Relaxed structures: VPt2S4Te2

One point defect at a time was put into VPt2S4Te2: Te-on-V antisite; Pt vacancy. The perfect cell has 36 atoms. Its lattice was held, and the atoms relaxed.

VPt2S4Te2 (P-1), spin-polarized, relaxed in r2SCAN+D3(BJ):
{"group": "P-1", "cell": {"a": 3.55, "b": 5.839, "c": 9.567, "alpha": 95.39, "beta": 100.69, "gamma": 90.0}, "sites": [["Pt", "2i", 0.1713, 0.0299, 0.3425], ["S", "2i", 0.2641, 0.7739, 0.5283], ["S", "2i", 0.3904, 0.1772, 0.781], ["Te", "2i", 0.0642, 0.3059, 0.1291], ["V", "1d", 0.5, 0, 0]]}

VPt2S4Te2 (P-1), spin-polarized, relaxed in rVV10:
{"group": "P-1", "cell": {"a": 3.615, "b": 5.904, "c": 9.708, "alpha": 96.67, "beta": 100.73, "gamma": 90.0}, "sites": [["Pt", "2i", 0.1711, 0.0313, 0.3421], ["S", "2i", 0.2624, 0.771, 0.5248], ["S", "2i", 0.3929, 0.1773, 0.7859], ["Te", "2i", 0.0654, 0.3089, 0.13], ["V", "1d", 0.5, 0, 0]]}

A neutral Te-on-V antisite in VPt2S4Te2 (P-1), 36-atom cell, spin-polarized, relaxed in r2SCAN+D3(BJ):
{"group": "P-1", "cell": {"a": 9.193, "b": 9.193, "c": 9.567, "alpha": 85.2, "beta": 78.29, "gamma": 78.86}, "sites": [["Pt", "2i", 0.0692, 0.0957, 0.3445], ["Pt", "2i", 0.1847, 0.157, 0.6585], ["Pt", "2i", 0.3191, 0.3463, 0.3368], ["Pt", "2i", 0.4331, 0.4041, 0.6575], ["S", "2i", 0.0649, 0.8748, 0.2354], ["S", "2i", 0.0788, 0.3045, 0.4698], ["S", "2i", 0.174, 0.946, 0.5304], ["S", "2i", 0.193, 0.3664, 0.7883], ["S", "2i", 0.316, 0.125, 0.222], ["S", "2i", 0.3274, 0.5518, 0.4698], ["S", "2i", 0.4216, 0.1981, 0.5263], ["S", "2i", 0.4353, 0.6193, 0.7798], ["Te", "1a", 0, 0, 0], ["Te", "2i", 0.0322, 0.7223, 0.8635], ["Te", "2i", 0.2051, 0.533, 0.1339], ["Te", "2i", 0.3103, 0.0148, 0.8735], ["Te", "2i", 0.4485, 0.7571, 0.133], ["V", "1e", 0.5, 0.5, 0], ["V", "2i", 0.2638, 0.2735, 0.0209]]}

A neutral Te-on-V antisite in VPt2S4Te2 (P-1), 36-atom cell, spin-polarized, relaxed in rVV10:
{"group": "P-1", "cell": {"a": 9.334, "b": 9.334, "c": 9.708, "alpha": 85.94, "beta": 77.43, "gamma": 78.48}, "sites": [["Pt", "2i", 0.068, 0.0967, 0.3449], ["Pt", "2i", 0.1874, 0.1548, 0.6562], ["Pt", "2i", 0.3195, 0.3466, 0.3347], ["Pt", "2i", 0.4341, 0.4027, 0.6574], ["S", "2i", 0.0646, 0.8739, 0.2351], ["S", "2i", 0.0785, 0.306, 0.4719], ["S", "2i", 0.1766, 0.9438, 0.5254], ["S", "2i", 0.1939, 0.3621, 0.792], ["S", "2i", 0.3152, 0.1262, 0.215], ["S", "2i", 0.3254, 0.5518, 0.4727], ["S", "2i", 0.4256, 0.1961, 0.5212], ["S", "2i", 0.4337, 0.617, 0.7866], ["Te", "1a", 0, 0, 0], ["Te", "2i", 0.0333, 0.718, 0.8607], ["Te", "2i", 0.2023, 0.5336, 0.1332], ["Te", "2i", 0.3154, 0.0093, 0.8682], ["Te", "2i", 0.4457, 0.7588, 0.1338], ["V", "1e", 0.5, 0.5, 0], ["V", "2i", 0.2679, 0.2742, 0.0184]]}

A neutral Pt vacancy in VPt2S4Te2 (P-1), 36-atom cell, spin-polarized, relaxed in rVV10:
35
Lattice="-0.3397 7.2293 5.8943 0.3397 7.2293 -5.8943 -9.5211 -1.8073 0.5802" pbc="T T T"
S -4.792 7.18 -4.219
Te -8.071 5.54 -3.558
Te -1.123 3.673 -1.85
Te -1.147 7.269 -1.804
Te -1.092 10.931 -1.8
S -4.443 1.843 -1.087
S -4.373 5.339 -1.052
S -4.4 8.963 -1.053
S -7.484 -0.002 -0.508
S -7.486 3.615 -0.488
S -7.493 10.774 -0.546
S -7.497 7.196 -0.445
V -0.299 1.965 -0.017
Pt -3.153 3.529 0.029
V -0.157 5.581 -0.014
V -0.218 9.219 -0.016
Pt -3.19 10.786 0.002
Pt -3.198 7.166 0.07
V -0.064 12.902 0.098
Pt -6.26 12.633 0.55
Pt -6.236 1.765 0.568
Pt -6.263 5.384 0.608
Pt -6.263 9.003 0.589
S -2.013 12.62 1.061
S -2.028 1.792 1.3
S -2.076 5.375 1.278
S -2.104 8.978 1.294
S -5.007 3.571 1.638
S -5.035 10.829 1.628
S -5.042 7.185 1.676
Te -8.415 1.824 2.229
Te -8.463 5.469 2.314
Te -8.391 9.099 2.278
Te -1.39 7.284 4.107
S -4.893 5.162 4.747
